Relaxed structures from a DFT study of Au on In's site in InP (F-43m)

They can include metastable forms and reference structures, such as a clean host or a free molecule. Learned potentials proposed many of the starting structures, and made any amorphous part.

A periodic cell (AuIn26P27, atomic moments summing to 1.2 μB), relaxed in r2SCAN+rVV10:
54
Lattice="-8.8286 0 8.8286 0 8.8286 8.8286 -8.8286 8.8286 0" pbc="T T T"
In -2.931 0.022 2.933
In -5.891 2.961 2.936
In -8.834 5.932 2.928
In -2.932 5.865 2.932
In -8.811 11.733 2.929
P -4.412 4.408 4.416
P -7.345 7.349 4.431
P -10.296 10.296 4.432
In -5.898 0.023 5.894
In -2.937 2.964 5.893
In -11.77 5.881 5.888
In -5.895 5.864 5.899
In -8.822 8.824 5.894
P -4.425 7.353 7.349
P -7.369 4.372 7.366
P -10.296 7.345 7.361
P -13.227 10.294 7.361
P -7.358 10.304 7.361
P -10.292 13.261 7.362
Au -8.833 0.092 8.826
In -14.734 5.934 8.826
In -8.829 5.87 8.828
In -2.918 5.939 8.829
In -11.764 8.824 8.834
In -5.892 8.826 8.825
In -14.731 11.731 8.844
In -8.826 11.786 8.83
P -10.227 16.275 10.243
P -10.29 4.373 10.289
P -7.361 7.346 10.296
P -13.228 7.35 10.311
P -16.204 10.18 10.286
P -10.297 10.304 10.298
P -4.425 10.296 10.297
P -13.238 13.245 10.292
P -7.359 13.261 10.299
In -5.889 5.883 11.768
In -14.698 8.832 11.79
In -8.833 8.826 11.763
In -11.77 11.782 11.769
P -10.309 7.354 13.23
P -13.243 10.313 13.242
P -7.361 10.298 13.23
P -16.192 13.245 13.249
P -10.295 13.247 13.236
P -13.243 16.179 13.243
In -8.825 5.939 14.734
In -11.785 8.842 14.7
In -8.858 11.735 14.724
In -14.715 11.782 14.716
P -10.278 10.191 16.203
P -13.249 13.247 16.193
P -16.246 16.277 16.256
In -11.759 11.734 17.63

A periodic cell (AuIn26P27, charge +2), relaxed in r2SCAN+rVV10:
54
Lattice="-8.8286 0 8.8286 0 8.8286 8.8286 -8.8286 8.8286 0" pbc="T T T"
In -2.933 5.823 2.92
In -8.831 5.963 2.932
In -8.833 11.704 2.937
In -2.979 0.055 2.957
In -5.829 8.787 3.001
P -4.423 4.385 4.407
P -10.307 10.278 4.446
P -7.347 7.339 4.452
In -5.875 0.054 5.85
In -3.006 8.8 5.823
In -2.933 2.983 5.897
In -5.911 5.824 5.897
In -8.831 8.817 5.911
In -5.908 11.782 5.893
P -4.463 7.343 7.334
P -7.386 4.324 7.367
P -10.299 7.32 7.359
P -13.212 10.277 7.351
P -7.377 10.307 7.359
P -10.294 13.285 7.363
Au -8.837 0.098 8.822
In -8.842 5.842 8.817
In -14.73 5.962 8.833
In -2.941 5.964 8.805
In -11.747 8.817 8.828
In -5.933 8.816 8.812
In -14.725 11.703 8.82
In -2.958 11.709 8.809
In -8.834 11.804 8.823
P -10.245 16.325 10.24
P -10.29 4.324 10.274
P -13.204 7.339 10.31
P -7.383 7.319 10.277
P -16.188 10.087 10.301
P -10.299 10.307 10.281
P -4.463 10.279 10.285
P -13.246 13.234 10.281
P -7.378 13.289 10.283
In -5.909 5.877 11.748
In -8.847 8.817 11.727
In -11.766 11.782 11.748
In -5.917 11.809 11.742
P -10.323 7.342 13.196
P -13.25 10.331 13.236
P -7.372 10.281 13.195
P -16.202 13.235 13.241
P -10.303 13.238 13.224
P -13.254 16.147 13.233
In -8.847 5.963 14.714
In -8.853 11.709 14.697
In -11.773 14.705 14.715
P -10.305 10.103 16.18
P -13.26 13.238 16.186
P -16.246 16.323 16.241

A periodic cell (AuIn26P27, charge -2), relaxed in r2SCAN+rVV10:
54
Lattice="-8.8286 0 8.8286 0 8.8286 8.8286 -8.8286 8.8286 0" pbc="T T T"
In -5.89 2.967 2.926
P -4.41 4.434 4.405
P -7.354 7.367 4.389
P -10.3 10.313 4.396
In -2.932 2.965 5.881
In -5.89 5.914 5.883
In -8.824 8.843 5.862
P -7.346 4.408 7.348
P -10.293 7.361 7.349
P -13.243 10.313 7.343
P -7.349 10.311 7.347
P -10.29 13.272 7.348
P -4.393 7.363 7.354
Au -8.808 0.002 8.811
In -8.824 5.877 8.822
In -11.778 8.843 8.82
In -5.867 8.841 8.82
In -8.822 11.802 8.82
In -14.744 11.744 8.869
In -11.727 14.764 8.875
P -16.252 10.238 10.215
P -10.236 16.266 10.232
P -10.298 4.407 10.299
P -13.252 7.367 10.288
P -7.349 7.359 10.295
P -10.293 10.311 10.297
P -4.401 10.312 10.299
P -13.236 13.244 10.285
P -7.352 13.276 10.288
In -14.751 8.898 11.718
In -17.602 11.741 11.723
In -8.879 14.769 11.724
In -11.736 17.626 11.731
In -11.761 5.915 11.756
In -8.821 8.841 11.78
In -11.777 11.79 11.784
In -14.702 14.707 11.769
P -13.232 10.282 13.238
P -7.344 10.312 13.245
P -16.187 13.241 13.232
P -10.275 13.243 13.241
P -13.231 16.184 13.233
P -10.29 7.364 13.253
In -14.689 11.788 14.691
In -11.767 14.705 14.7
In -17.593 14.763 14.74
In -14.73 17.627 14.728
In -11.72 8.893 14.755
In -8.871 11.738 14.751
P -13.229 13.242 16.19
P -16.228 16.262 16.226
P -10.214 10.232 16.26
In -11.726 11.739 17.602
In -14.741 14.766 17.59

A periodic cell (AuIn26P27, charge +1, atomic moments summing to 0.6 μB), relaxed in r2SCAN+rVV10:
54
Lattice="-8.8286 0 8.8286 0 8.8286 8.8286 -8.8286 8.8286 0" pbc="T T T"
In -2.923 0.038 2.925
In -5.888 2.957 2.939
In -8.82 5.926 2.935
In -2.935 5.866 2.936
P -4.412 4.399 4.416
P -7.343 7.347 4.432
P -10.287 10.289 4.43
In -5.907 0.039 5.902
In -2.939 2.959 5.89
In -11.77 5.895 5.89
In -5.89 5.867 5.896
In -8.817 8.823 5.9
P -4.424 7.352 7.347
P -7.369 4.374 7.367
P -10.295 7.347 7.364
P -13.229 10.288 7.369
P -7.357 10.304 7.361
P -10.295 13.248 7.36
Au -8.834 0.076 8.824
In -14.732 5.93 8.838
In -8.829 5.878 8.828
In -2.921 5.936 8.817
In -11.76 8.823 8.84
In -5.896 8.826 8.82
In -14.73 11.745 8.841
In -8.826 11.784 8.831
P -10.208 16.259 10.23
P -10.289 4.374 10.289
P -13.229 7.347 10.313
P -7.362 7.347 10.295
P -16.216 10.168 10.277
P -10.298 10.304 10.299
P -4.421 10.29 10.288
P -13.238 13.247 10.296
P -7.357 13.248 10.302
In -5.887 5.896 11.766
In -14.698 8.835 11.791
In -8.838 8.826 11.759
In -17.641 11.749 11.761
In -11.77 11.783 11.768
P -10.311 7.351 13.23
P -13.244 10.314 13.241
P -7.37 10.293 13.232
P -16.184 13.248 13.248
P -10.303 13.25 13.236
P -13.242 16.189 13.244
In -8.838 5.932 14.728
In -11.785 8.847 14.697
In -14.716 11.782 14.718
In -8.857 11.753 14.721
P -10.267 10.18 16.211
P -13.249 13.251 16.187
P -16.263 16.26 16.269
In -11.76 11.75 17.632

A periodic cell (AuIn63P64, atomic moments summing to 1.2 μB), relaxed in r2SCAN+rVV10:
128
Lattice="-11.7714 0 11.7714 0 11.7714 11.7714 -11.7714 11.7714 0" pbc="T T T"
In -2.918 0.01 2.919
In -8.834 5.904 2.938
In -2.931 5.86 2.931
In -5.879 8.822 2.944
In -11.775 8.883 2.921
P -4.412 4.406 4.414
P -7.353 7.354 4.419
P -10.285 10.299 4.425
P -13.236 13.239 4.416
In -5.886 0.014 5.885
In -11.773 5.893 5.884
In -5.884 5.882 5.887
In -14.708 8.836 5.889
In -8.827 8.821 5.894
In -2.942 8.824 5.881
In -11.764 11.769 5.887
In -5.886 11.765 5.885
In -14.706 14.719 5.887
In -8.826 14.717 5.891
P -7.357 4.406 7.359
P -10.297 7.345 7.368
P -4.415 7.356 7.356
P -13.236 10.301 7.365
P -7.357 10.294 7.361
P -16.181 13.247 7.362
P -10.299 13.244 7.362
P -13.241 16.193 7.364
In -8.841 5.86 8.841
In -2.935 5.906 8.836
In -17.656 8.837 8.836
In -11.771 8.822 8.834
In -5.888 8.824 8.831
In -14.709 11.774 8.834
In -8.827 11.773 8.829
In -17.657 14.719 8.837
In -11.768 14.721 8.832
In -8.835 17.674 8.836
In -8.854 0.011 8.851
P -10.311 4.369 10.307
P -13.238 7.344 10.305
P -7.367 7.347 10.297
P -16.178 10.301 10.308
P -10.3 10.299 10.3
P -4.416 10.305 10.287
P -19.129 13.239 10.307
P -13.239 13.247 10.303
P -7.358 13.245 10.3
P -16.178 16.193 10.302
P -10.305 16.196 10.307
P -13.239 19.157 10.303
Au -11.778 0.112 11.766
In -17.66 5.894 11.771
In -11.772 5.861 11.771
In -5.885 5.893 11.771
In -14.709 8.823 11.772
In -8.834 8.824 11.77
In -20.626 8.885 11.77
In -2.912 8.89 11.774
In -17.658 11.769 11.779
In -11.771 11.772 11.772
In -5.885 11.77 11.765
In -20.627 14.668 11.798
In -14.711 14.72 11.774
In -8.83 14.721 11.769
In -11.77 17.685 11.773
P -13.235 4.37 13.234
P -16.175 7.346 13.246
P -10.306 7.346 13.237
P -13.243 10.299 13.243
P -7.364 10.302 13.236
P -22.086 13.123 13.234
P -16.183 13.244 13.243
P -10.303 13.248 13.24
P -4.411 13.24 13.235
P -19.133 16.176 13.242
P -13.236 16.196 13.238
P -7.362 16.193 13.243
P -16.17 19.152 13.235
P -10.3 19.155 13.245
P -13.16 22.163 13.176
P -19.121 10.3 13.259
In -8.83 5.884 14.712
In -11.773 8.824 14.709
In -5.888 8.838 14.707
In -20.579 11.783 14.739
In -14.715 11.773 14.716
In -8.833 11.776 14.71
In -23.516 14.67 14.692
In -17.653 14.717 14.717
In -11.774 14.721 14.713
In -5.885 14.718 14.705
In -14.707 17.674 14.708
P -13.246 7.347 16.176
P -16.183 10.294 16.185
P -10.307 10.302 16.178
P -13.244 13.246 16.183
P -7.361 13.248 16.182
P -19.11 13.252 16.205
P -22.071 16.178 16.183
P -16.181 16.2 16.178
P -10.3 16.194 16.181
P -19.128 19.132 16.184
P -13.235 19.15 16.174
P -16.176 22.075 16.178
In -11.771 5.893 17.658
In -8.835 8.837 17.653
In -11.778 11.771 17.657
In -14.719 14.72 17.651
In -8.837 14.719 17.657
In -17.657 17.662 17.657
P -13.256 10.304 19.124
P -10.308 13.242 19.129
P -16.207 13.255 19.107
P -19.136 16.2 19.134
P -13.245 16.182 19.127
P -16.188 19.134 19.129
P -22.078 19.151 19.142
P -19.138 22.075 19.137
In -11.767 8.889 20.627
In -14.735 11.796 20.577
In -17.662 14.72 20.596
In -11.809 14.675 20.617
In -14.716 17.656 20.599
P -13.229 13.137 22.081
P -16.186 16.181 22.071
P -19.143 19.151 22.08
P -22.142 22.163 22.15
In -14.694 14.673 23.507

A periodic cell (AuIn63P64, charge -1, atomic moments summing to 0.6 μB), relaxed in r2SCAN+rVV10:
128
Lattice="-11.7714 0 11.7714 0 11.7714 11.7714 -11.7714 11.7714 0" pbc="T T T"
In -5.887 5.891 0.002
P -4.411 4.411 4.41
P -7.358 7.352 4.414
P -10.295 10.302 4.392
P -13.224 13.245 4.384
In -5.887 0.005 5.885
In -11.769 5.891 5.884
In -5.887 5.882 5.883
In -0.004 5.893 5.887
In -14.709 8.835 5.876
In -8.835 8.841 5.87
In -11.764 11.771 5.861
In -14.703 14.701 5.864
P -10.296 13.242 7.346
P -13.249 16.177 7.35
P -7.361 4.411 7.36
P -10.29 7.359 7.354
P -4.416 7.352 7.354
P -13.236 10.306 7.352
P -7.354 10.292 7.355
P -16.186 13.248 7.358
In -5.91 2.929 8.84
In -8.839 5.878 8.838
In -2.944 5.884 8.828
In -17.67 8.836 8.835
In -11.771 8.828 8.824
In -5.869 8.842 8.833
In -14.716 11.771 8.827
In -8.821 11.777 8.821
In -11.767 14.715 8.821
P -10.304 4.399 10.304
P -13.243 7.356 10.3
P -7.354 7.359 10.289
P -16.192 10.307 10.306
P -10.296 10.301 10.295
P -4.388 10.302 10.294
P -19.163 13.244 10.319
P -13.243 13.245 10.3
P -7.344 13.241 10.297
P -16.193 16.177 10.293
P -10.3 16.185 10.299
P -13.248 19.121 10.293
Au -11.77 0.045 11.774
In -11.772 5.875 11.771
In -5.884 5.893 11.767
In -14.719 8.828 11.771
In -8.825 8.828 11.77
In -17.685 11.771 11.778
In -11.772 11.771 11.771
In -5.859 11.771 11.764
In -20.642 14.702 11.825
In -14.722 14.715 11.775
In -8.822 14.714 11.766
In -11.772 17.667 11.77
In -14.678 20.623 11.784
In -8.867 20.624 11.756
P -13.137 22.091 13.145
P -13.238 4.399 13.239
P -10.299 7.356 13.243
P -19.155 10.303 13.248
P -13.247 10.301 13.247
P -7.351 10.306 13.236
P -22.13 13.187 13.193
P -16.198 13.242 13.245
P -10.3 13.246 13.242
P -4.38 13.244 13.223
P -19.125 16.198 13.242
P -13.244 16.185 13.243
P -7.35 16.177 13.248
P -16.179 19.134 13.235
P -10.296 19.122 13.247
P -16.189 7.36 13.251
In -14.639 23.528 14.642
In -14.705 5.878 14.702
In -17.675 8.841 14.707
In -11.773 8.828 14.717
In -5.874 8.837 14.708
In -20.635 11.825 14.683
In -14.723 11.777 14.72
In -8.828 11.771 14.714
In -23.489 14.706 14.679
In -17.669 14.72 14.721
In -11.777 14.715 14.72
In -5.864 14.701 14.7
In -20.592 17.665 14.721
In -14.715 17.666 14.715
In -8.83 17.655 14.712
In -11.785 20.619 14.684
P -13.253 7.359 16.187
P -16.19 10.293 16.186
P -10.306 10.306 16.19
P -19.126 13.235 16.189
P -13.246 13.242 16.196
P -7.357 13.249 16.184
P -22.07 16.2 16.192
P -16.184 16.188 16.184
P -10.295 16.178 16.192
P -19.121 19.146 16.191
P -13.236 19.132 16.182
P -16.161 22.091 16.163
In -20.592 14.721 17.646
In -14.711 8.841 17.669
In -8.834 8.836 17.667
In -17.657 11.775 17.657
In -11.779 11.771 17.681
In -14.721 14.72 17.668
In -8.841 14.701 17.676
In -17.657 17.66 17.657
P -13.249 10.301 19.149
P -16.188 13.234 19.126
P -19.128 16.188 19.131
P -13.242 16.198 19.124
P -22.078 19.132 19.132
P -16.192 19.145 19.125
P -10.319 13.245 19.158
P -19.153 22.091 19.152
In -14.679 11.825 20.631
In -17.644 14.72 20.594
In -11.825 14.703 20.636
In -20.599 17.666 20.599
In -14.722 17.663 20.594
In -23.531 20.619 20.628
In -20.676 23.528 20.671
P -13.181 13.183 22.123
P -16.187 16.195 22.074
P -19.136 19.134 22.08
P -22.179 22.092 22.168
In -14.67 14.699 23.488

A periodic cell (AuIn63P64, charge +1, atomic moments summing to 0.6 μB), relaxed in r2SCAN+rVV10:
128
Lattice="-11.7714 0 11.7714 0 11.7714 11.7714 -11.7714 11.7714 0" pbc="T T T"
In -5.889 5.89 0
In -2.911 0.015 2.913
In -8.829 5.887 2.943
In -2.935 5.861 2.934
In -5.879 8.814 2.947
In -11.764 8.869 2.927
P -4.41 4.393 4.412
P -7.353 7.343 4.419
P -10.28 10.29 4.426
P -13.228 13.232 4.414
In -5.886 0.009 5.885
In -11.772 5.89 5.882
In -5.885 5.872 5.886
In -0.001 5.889 5.887
In -14.703 8.837 5.891
In -8.822 8.813 5.897
In -2.948 8.816 5.878
In -11.758 11.762 5.89
In -5.887 11.761 5.885
In -14.706 14.712 5.888
In -8.825 14.712 5.893
P -7.36 4.393 7.36
P -10.299 7.34 7.368
P -4.417 7.344 7.354
P -13.233 10.297 7.367
P -7.356 10.29 7.36
P -16.181 13.234 7.363
P -10.297 13.238 7.361
P -13.237 16.182 7.362
In -8.837 5.861 8.836
In -2.941 5.891 8.831
In -17.655 8.839 8.841
In -11.768 8.82 8.835
In -5.889 8.818 8.825
In -14.706 11.769 8.837
In -8.827 11.767 8.828
In -17.657 14.711 8.838
In -11.768 14.712 8.833
In -5.893 14.714 8.823
In -8.838 17.666 8.838
In -8.863 0.016 8.856
P -10.312 4.369 10.306
P -13.239 7.342 10.304
P -7.366 7.343 10.298
P -16.177 10.298 10.31
P -10.3 10.296 10.299
P -4.414 10.298 10.283
P -19.133 13.23 10.315
P -13.238 13.241 10.305
P -7.358 13.239 10.297
P -16.181 16.181 10.305
P -10.305 16.187 10.306
P -13.241 19.139 10.299
Au -11.78 0.085 11.764
In -11.772 5.867 11.771
In -5.884 5.89 11.769
In -14.708 8.82 11.774
In -8.836 8.822 11.767
In -20.625 8.873 11.781
In -2.913 8.879 11.763
In -17.656 11.761 11.785
In -11.771 11.767 11.771
In -5.888 11.763 11.759
In -20.627 14.676 11.796
In -14.71 14.712 11.775
In -8.831 14.712 11.768
In -11.77 17.673 11.773
P -13.234 4.369 13.233
P -16.176 7.341 13.244
P -10.305 7.344 13.237
P -13.244 10.296 13.242
P -7.367 10.299 13.232
P -22.099 13.111 13.223
P -16.183 13.238 13.245
P -10.305 13.242 13.238
P -4.407 13.232 13.226
P -19.134 16.173 13.247
P -13.237 16.187 13.237
P -7.359 16.181 13.239
P -16.169 19.147 13.237
P -10.297 19.136 13.249
P -13.144 22.142 13.166
P -19.122 10.292 13.262
In -8.828 5.89 14.714
In -11.776 8.822 14.706
In -5.89 8.839 14.701
In -20.582 11.783 14.738
In -14.716 11.767 14.715
In -8.838 11.771 14.705
In -23.516 14.68 14.694
In -17.651 14.712 14.717
In -11.775 14.713 14.711
In -5.885 14.711 14.704
In -14.704 17.667 14.705
P -13.245 7.341 16.175
P -16.185 10.289 16.184
P -10.31 10.299 16.175
P -19.112 13.248 16.203
P -13.247 13.24 16.183
P -7.362 13.236 16.179
P -22.065 16.175 16.183
P -16.183 16.198 16.177
P -10.305 16.182 16.182
P -19.124 19.134 16.187
P -13.239 19.144 16.174
P -16.17 22.069 16.171
In -8.841 8.838 17.65
In -14.721 14.715 17.647
In -11.784 11.764 17.652
In -8.838 14.712 17.655
In -17.658 17.66 17.657
P -13.261 10.296 19.122
P -10.318 13.235 19.131
P -16.207 13.25 19.106
P -19.135 16.198 19.133
P -13.253 16.182 19.124
P -22.076 19.145 19.142
P -16.192 19.137 19.125
P -19.145 22.069 19.142
In -11.778 8.876 20.62
In -14.733 11.796 20.575
In -11.811 14.688 20.611
In -14.719 17.662 20.596
P -13.217 13.128 22.088
P -16.187 16.179 22.064
P -19.144 19.145 22.077
P -22.157 22.143 22.161
In -14.695 14.683 23.506

A periodic cell (AuIn63P64, atomic moments summing to 1.2 μB), relaxed in r2SCAN+rVV10:
128
Lattice="-11.7714 0 11.7714 0 11.7714 11.7714 -11.7714 11.7714 0" pbc="T T T"
In -8.83 5.893 2.94
In -2.937 5.867 2.939
In -5.884 8.822 2.943
P -4.412 4.404 4.415
P -7.354 7.352 4.419
P -10.299 10.303 4.413
P -13.236 13.237 4.408
In -5.885 0.005 5.886
In -11.772 5.893 5.881
In -5.883 5.875 5.888
In -14.715 8.837 5.884
In -8.829 8.824 5.887
In -2.94 8.823 5.887
In -11.768 11.771 5.888
In -5.887 11.762 5.886
In -14.705 14.708 5.884
In -8.83 14.721 5.889
P -7.357 4.405 7.359
P -10.299 7.352 7.361
P -4.414 7.353 7.358
P -13.239 10.3 7.362
P -7.36 10.298 7.363
P -16.182 13.243 7.359
P -10.3 13.248 7.362
P -13.242 16.19 7.358
In -8.831 5.87 8.833
In -17.663 8.839 8.83
In -11.773 8.822 8.833
In -5.883 8.825 8.833
In -14.711 11.771 8.832
In -8.831 11.773 8.833
In -17.655 14.71 8.835
In -11.77 14.722 8.832
In -14.709 17.664 8.833
P -10.301 4.396 10.301
P -13.241 7.347 10.303
P -7.359 7.352 10.3
P -16.182 10.3 10.304
P -10.302 10.297 10.303
P -4.411 10.305 10.3
P -19.132 13.242 10.305
P -13.241 13.249 10.302
P -7.36 13.249 10.301
P -16.184 16.192 10.302
P -10.302 16.198 10.303
P -13.244 19.147 10.302
Au -11.784 0.049 11.776
In -17.662 5.892 11.77
In -11.771 5.867 11.771
In -5.881 5.892 11.774
In -14.711 8.822 11.771
In -8.831 8.822 11.773
In -20.63 8.868 11.763
In -17.656 11.772 11.775
In -11.771 11.773 11.772
In -5.886 11.773 11.77
In -20.617 14.689 11.789
In -14.711 14.722 11.773
In -8.831 14.723 11.771
In -11.771 17.677 11.772
In -14.688 20.636 11.786
P -13.24 4.394 13.24
P -10.303 7.348 13.24
P -16.181 7.351 13.245
P -19.129 10.303 13.247
P -13.241 10.297 13.241
P -7.36 10.3 13.239
P -22.12 13.184 13.184
P -16.182 13.249 13.242
P -10.301 13.249 13.242
P -4.405 13.238 13.238
P -19.13 16.187 13.242
P -13.24 16.198 13.24
P -7.356 16.19 13.243
P -16.18 19.144 13.241
P -10.3 19.146 13.245
P -13.18 22.136 13.178
In -11.77 8.823 14.711
In -5.883 8.835 14.714
In -20.618 11.784 14.697
In -14.711 11.773 14.711
In -8.83 11.772 14.711
In -23.523 14.684 14.693
In -17.655 14.721 14.712
In -11.772 14.722 14.711
In -5.881 14.709 14.707
In -20.598 17.657 14.716
In -14.711 17.672 14.71
In -11.785 20.636 14.688
In -14.686 23.526 14.687
P -13.243 7.351 16.182
P -16.181 10.298 16.183
P -10.303 10.301 16.181
P -19.13 13.249 16.185
P -13.242 13.249 16.182
P -7.358 13.243 16.182
P -22.072 16.185 16.183
P -16.185 16.199 16.182
P -10.3 16.192 16.185
P -19.131 19.138 16.186
P -13.242 19.146 16.179
P -16.182 22.078 16.181
In -11.769 5.891 17.661
In -8.83 8.837 17.662
In -11.773 11.773 17.656
In -14.714 14.722 17.652
In -8.832 14.711 17.656
In -17.658 17.667 17.656
P -13.244 10.305 19.13
P -10.304 13.243 19.132
P -16.187 13.251 19.127
P -19.133 16.201 19.13
P -13.245 16.189 19.127
P -22.077 19.148 19.138
P -16.19 19.14 19.129
P -19.137 22.083 19.135
In -11.762 8.868 20.631
In -14.698 11.786 20.615
In -17.662 14.723 20.6
In -11.79 14.692 20.615
In -20.605 17.675 20.604
In -14.719 17.659 20.597
In -20.628 23.536 20.629
P -13.187 13.187 22.118
P -16.185 16.187 22.07
P -19.139 19.149 22.076
P -22.139 22.15 22.141
In -14.694 14.688 23.522

A periodic cell (AuIn63P64, charge -2), relaxed in r2SCAN+rVV10:
128
Lattice="-11.7714 0 11.7714 0 11.7714 11.7714 -11.7714 11.7714 0" pbc="T T T"
P -4.416 4.416 4.415
P -7.36 7.362 4.412
P -10.305 10.3 4.391
P -13.247 13.242 4.395
In -5.888 5.893 5.886
In -8.844 8.845 5.872
In -11.774 11.771 5.858
In -14.704 14.706 5.873
P -7.358 4.416 7.357
P -10.298 7.354 7.354
P -4.414 7.361 7.36
P -13.243 10.298 7.351
P -7.355 10.297 7.355
P -16.187 13.246 7.356
P -10.303 13.239 7.351
P -13.246 16.189 7.355
In -8.842 5.875 8.841
In -11.777 8.823 8.825
In -5.874 8.845 8.843
In -14.718 11.767 8.824
In -8.825 11.776 8.824
In -17.67 14.706 8.839
In -11.768 14.72 8.823
In -14.702 17.675 8.841
P -10.298 4.391 10.301
P -13.241 7.347 10.303
P -7.355 7.354 10.299
P -16.191 10.298 10.3
P -10.299 10.296 10.299
P -4.393 10.298 10.306
P -19.147 13.242 10.297
P -13.244 13.243 10.299
P -7.351 13.239 10.304
P -16.187 16.189 10.297
P -10.301 16.191 10.3
P -13.241 19.151 10.301
Au -11.765 0.005 11.763
In -11.772 5.855 11.773
In -14.719 8.823 11.767
In -8.826 8.823 11.777
In -17.683 11.771 11.769
In -11.772 11.771 11.772
In -5.861 11.77 11.775
In -20.643 14.668 11.822
In -14.719 14.72 11.776
In -8.825 14.72 11.768
In -17.658 17.657 11.782
In -11.771 17.685 11.771
In -14.67 20.643 11.827
P -13.244 4.391 13.245
P -10.302 7.347 13.243
P -16.189 7.354 13.246
P -19.151 10.3 13.238
P -13.244 10.296 13.245
P -7.351 10.297 13.245
P -22.141 13.176 13.173
P -16.191 13.239 13.241
P -10.299 13.243 13.245
P -4.396 13.241 13.247
P -19.13 16.179 13.235
P -13.241 16.192 13.242
P -7.356 16.19 13.246
P -16.185 19.127 13.24
P -10.302 19.153 13.24
P -13.18 22.141 13.178
In -14.703 5.875 14.703
In -17.671 8.845 14.7
In -11.768 8.823 14.719
In -20.648 11.823 14.666
In -14.719 11.776 14.72
In -8.825 11.767 14.719
In -23.494 14.668 14.67
In -17.669 14.715 14.719
In -11.776 14.72 14.72
In -5.875 14.706 14.703
In -20.598 17.642 14.716
In -14.72 17.665 14.721
In -8.843 17.676 14.701
In -17.649 20.592 14.72
In -11.828 20.646 14.668
In -14.675 23.49 14.674
P -13.246 7.354 16.19
P -16.189 10.297 16.189
P -10.3 10.297 16.192
P -19.133 13.231 16.181
P -13.239 13.238 16.194
P -7.356 13.245 16.188
P -22.079 16.179 16.182
P -16.182 16.176 16.187
P -10.297 16.19 16.188
P -19.129 19.119 16.185
P -13.238 19.128 16.184
P -16.186 22.072 16.186
In -20.596 14.714 17.644
In -14.719 20.592 17.649
In -14.702 8.844 17.671
In -17.657 11.785 17.658
In -11.769 11.77 17.685
In -14.716 14.713 17.673
In -8.841 14.706 17.669
In -17.656 17.65 17.658
In -23.532 17.656 17.656
In -11.784 17.657 17.659
In -20.594 20.592 17.664
In -17.656 23.537 17.656
P -16.179 13.229 19.136
P -10.296 13.241 19.149
P -19.128 16.175 19.13
P -13.232 16.178 19.134
P -22.074 19.127 19.129
P -16.182 19.119 19.131
P -19.125 22.071 19.126
P -13.238 10.298 19.152
In -17.643 14.713 20.598
In -11.82 14.666 20.646
In -14.715 17.64 20.6
In -20.593 17.664 20.593
In -23.487 20.642 20.643
In -17.663 20.592 20.594
In -20.636 23.49 20.637
In -14.666 11.82 20.65
P -13.173 13.174 22.142
P -16.181 16.178 22.082
P -19.127 19.127 22.075
P -22.13 22.137 22.13
In -14.67 14.666 23.495
In -17.656 17.656 23.532
In -20.642 20.644 23.486

A periodic cell (AuIn63P64, charge -1, atomic moments summing to 0.6 μB), relaxed in r2SCAN+rVV10:
128
Lattice="-11.7714 0 11.7714 0 11.7714 11.7714 -11.7714 11.7714 0" pbc="T T T"
In -5.902 8.836 2.937
P -4.414 4.412 4.413
P -7.359 7.351 4.414
P -10.298 10.302 4.4
P -13.241 13.25 4.403
In -11.773 5.889 5.883
In -5.888 5.878 5.886
In -8.831 8.832 5.877
In -2.939 8.836 5.898
In -11.77 11.774 5.868
In -14.713 14.704 5.88
P -10.297 13.244 7.35
P -7.363 4.409 7.36
P -10.298 7.358 7.357
P -4.415 7.351 7.357
P -13.241 10.307 7.351
P -7.353 10.298 7.354
P -16.193 13.244 7.359
P -13.246 16.183 7.355
In -14.717 5.891 8.826
In -8.835 5.878 8.836
In -11.773 8.832 8.825
In -5.875 8.832 8.831
In -14.72 11.77 8.826
In -8.823 11.776 8.824
In -17.677 14.699 8.84
In -11.768 14.714 8.824
In -14.712 17.654 8.834
P -10.307 4.407 10.306
P -13.244 7.364 10.301
P -7.356 7.358 10.298
P -16.195 10.306 10.302
P -10.297 10.305 10.297
P -4.398 10.302 10.297
P -19.158 13.236 10.308
P -13.245 13.244 10.297
P -7.348 13.244 10.297
P -16.193 16.18 10.299
P -10.298 16.185 10.297
P -13.238 19.132 10.294
Au -11.743 0.019 11.745
In -11.775 5.883 11.775
In -5.883 5.889 11.774
In -14.721 8.832 11.771
In -8.824 8.832 11.772
In -17.68 11.771 11.776
In -11.772 11.773 11.771
In -5.865 11.774 11.77
In -20.646 14.679 11.804
In -14.72 14.712 11.774
In -8.824 14.714 11.767
In -11.772 17.662 11.77
In -14.662 20.641 11.786
P -13.247 4.416 13.247
P -16.193 7.362 13.246
P -10.3 7.364 13.243
P -19.154 10.298 13.239
P -13.246 10.304 13.245
P -7.35 10.306 13.239
P -22.159 13.195 13.2
P -16.195 13.242 13.244
P -10.298 13.244 13.243
P -4.4 13.249 13.24
P -19.137 16.185 13.238
P -13.244 16.183 13.242
P -7.355 16.183 13.245
P -16.169 19.143 13.231
P -10.296 19.131 13.238
P -13.167 22.159 13.169
In -14.713 5.887 14.712
In -8.826 5.89 14.717
In -11.771 8.832 14.72
In -20.64 11.804 14.675
In -14.721 11.774 14.719
In -8.826 11.769 14.717
In -23.516 14.704 14.693
In -17.663 14.722 14.716
In -11.776 14.711 14.718
In -5.879 14.703 14.711
In -14.711 17.666 14.711
In -8.835 17.654 14.71
In -17.641 20.607 14.711
In -11.785 20.64 14.664
In -14.67 23.525 14.672
P -13.247 7.362 16.19
P -16.191 10.297 16.188
P -10.302 10.306 16.192
P -19.135 13.242 16.178
P -13.246 13.242 16.192
P -7.359 13.244 16.191
P -22.072 16.195 16.187
P -16.184 16.195 16.183
P -10.3 16.179 16.191
P -19.123 19.141 16.18
P -13.232 19.143 16.17
P -16.173 22.087 16.173
In -20.597 14.722 17.65
In -14.712 20.607 17.643
In -11.77 5.888 17.659
In -17.657 11.779 17.657
In -11.777 11.771 17.676
In -14.717 14.722 17.662
In -8.84 14.698 17.673
In -17.656 17.668 17.656
In -20.597 20.602 17.665
In -17.656 23.535 17.655
P -13.24 10.297 19.149
P -16.177 13.241 19.134
P -19.124 16.189 19.125
P -13.239 16.186 19.134
P -22.072 19.127 19.124
P -16.181 19.141 19.124
P -19.133 22.08 19.131
P -10.309 13.236 19.154
In -14.672 11.804 20.638
In -17.648 14.721 20.597
In -11.804 14.68 20.643
In -20.597 17.663 20.596
In -23.5 20.62 20.628
In -17.666 20.603 20.597
In -20.644 23.495 20.642
P -16.186 16.195 22.072
P -19.127 19.127 22.072
P -22.134 22.108 22.131
P -13.197 13.195 22.156
In -14.69 14.703 23.515
In -17.659 17.659 23.54
In -20.632 20.621 23.499
